Crystal record: Ni2ZrSnO6 (R3)

The starting structure is a calculated one from the Alexandria database (agm004948966).

VASP relaxed the cell in r2SCAN, with PBE PAW potentials (O, Ni, Zr_sv, Sn_d), a 520 eV cutoff, Gaussian smearing of 0.02 eV. That geometry also served for the hybrid HSE06 (VASP) and PBEsol+SOC (VASP). A copy was also relaxed with PBEsol (GPAW).

Computing times, on virtual CPUs of a shared AMD EPYC server
Method | k-points | One run
r2SCAN (VASP) | 6×6×6 | not given
r2SCAN (GPAW) | 6×6×6 | 17 min on 8 CPUs
PBEsol (GPAW) | 6×6×6 | 3.5 min on 8 CPUs
PBEsol+SOC (VASP) | 6×6×6 | not given
SCAN (VASP) | 6×6×6 | not given
HLE17 (VASP) | 6×6×6 | not given
HSE06 (VASP) | 3×3×3 | not given
sX-LDA (VASP) | 3×3×3 | not given
One run is the wall time to compute the 10-atom cell from scratch, at fixed geometry with those k-points, plus any analysis of its bands, orbitals and charges, which differs between methods. Semilocal runs correct the energies, forces and stresses of HSE06 (VASP) and sX-LDA (VASP) for a coarse k-mesh, and a single run's time leaves them out.

The HSE06 k-mesh is coarse, which can put its gap about 0.1 eV off. The spins were started parallel.

data_Ni2ZrSnO6
_symmetry_space_group_name_H-M 'R3'
_symmetry_Int_Tables_number 146
_cell_length_a 5.224
_cell_length_b 5.224
_cell_length_c 14.188
_cell_angle_alpha 90
_cell_angle_beta 90
_cell_angle_gamma 120
loop_
_atom_site_label
_atom_site_fract_x
_atom_site_fract_y
_atom_site_fract_z
O1 0.03 0.664 0.2682
O2 0.3061 0.0022 0.0997
Ni1 0 0 0.0003
Ni2 0 0 0.4966
Zr1 0 0 0.2047
Sn1 0 0 0.7013

Zr has 6 O at 2.05 to 2.18 Å; Ni has 6 O at 2.04 to 2.17 Å; Sn has 6 O at 2.03 to 2.12 Å.

Property | r2SCAN | HSE06 | PBEsol | PBEsol+SOC
Band gap (eV) | 2.23 | 4.37 | 0.67 | 0.65
Formation energy (eV/atom) | −2.136 | n/a | −1.782 | n/a
Spin moment per atom (μB) | 0.40 | 0.40 | 0.40 | 0.40
Volume per atom (Å³) | 11.18 | n/a | 10.99 | n/a
Harmonic-mean electron mass (m_e) | 3.090 | 0.427 | n/a | n/a

In r2SCAN the valence edge is mainly Ni d and O p; the conduction edge is mainly Ni d.

In r2SCAN an antiparallel order lies 30 meV per Ni atom lower and has a gap of 2.70 eV.